Relaxed structures: Sc4In3N7

The amount of Ti in Sc4In3N7 was varied, by putting it in place of one Sc atom (site 2 of 2) in cells of 42 and 14 atoms. In each cell the atoms and the lattice relaxed.

Ti substituting for Sc (site 2 of 2) in Sc4In3N7 (R-3m), 8.33% Ti, relaxed in PBE (VASP):
42
Lattice="0.0008 -5.6193 0.0007 -4.8668 -2.8089 -0.0007 1.6188 -0.9346 -18.4998" pbc="T T T"
N -1.568 -6.586 -18.449
N -0.003 -3.672 -18.446
N 1.556 -0.971 -18.446
Sc -3.248 -7.489 -17.212
Sc -1.627 -4.68 -17.212
Ti -0.005 -1.87 -17.235
N -0.002 -5.677 -15.963
N -3.292 -5.591 -15.96
N -1.573 -2.778 -15.964
Sc -1.621 -6.556 -14.651
Sc -3.258 -3.748 -14.651
Sc -0.004 -3.733 -14.65
N -3.244 -7.492 -13.406
N -1.622 -4.682 -13.406
N 0 -1.873 -13.41
In -3.243 -5.619 -12.009
In 0 -5.617 -12.009
In -1.624 -2.81 -12.009
N -1.621 -6.556 -10.639
N -3.246 -3.746 -10.639
N 0 -3.745 -10.638
In -3.246 -7.491 -9.251
In -1.624 -4.681 -9.251
In -0.001 -1.872 -9.251
N -3.247 -5.617 -7.878
N -0.003 -5.618 -7.877
N -1.625 -2.807 -7.878
In -1.624 -6.554 -6.493
In -3.247 -3.744 -6.494
In -0.002 -3.745 -6.493
N -3.247 -7.491 -5.111
N -1.624 -4.681 -5.111
N -0.003 -1.871 -5.11
Sc -3.244 -5.619 -3.856
Sc 0.003 -5.619 -3.854
Sc -1.621 -2.811 -3.855
N -1.624 -6.554 -2.554
N -3.247 -3.744 -2.555
N -0.002 -3.745 -2.554
Sc -3.238 -7.49 -1.272
Sc -1.621 -4.689 -1.272
Sc -0.001 -1.872 -1.272

Ti substituting for Sc (site 2 of 2) in Sc4In3N7 (R-3m), 25% Ti, spin-polarized, relaxed in PBE (VASP):
14
Lattice="-3.2218 0 0 1.6109 -2.7901 0 1.6109 0.93 18.4264" pbc="T T T"
N 0 0 0.105
Ti -1.611 -0.93 1.274
N 0 -1.86 2.465
Sc 0 0 3.78
N -1.611 -0.93 5.029
In 0 -1.86 6.438
N 0 0 7.81
In -1.611 -0.93 9.206
N 0 -1.86 10.58
In 0 0 11.974
N 1.611 -0.93 13.357
Sc 0 -1.86 14.623
N 0 0 15.918
Sc 1.611 -0.93 17.212
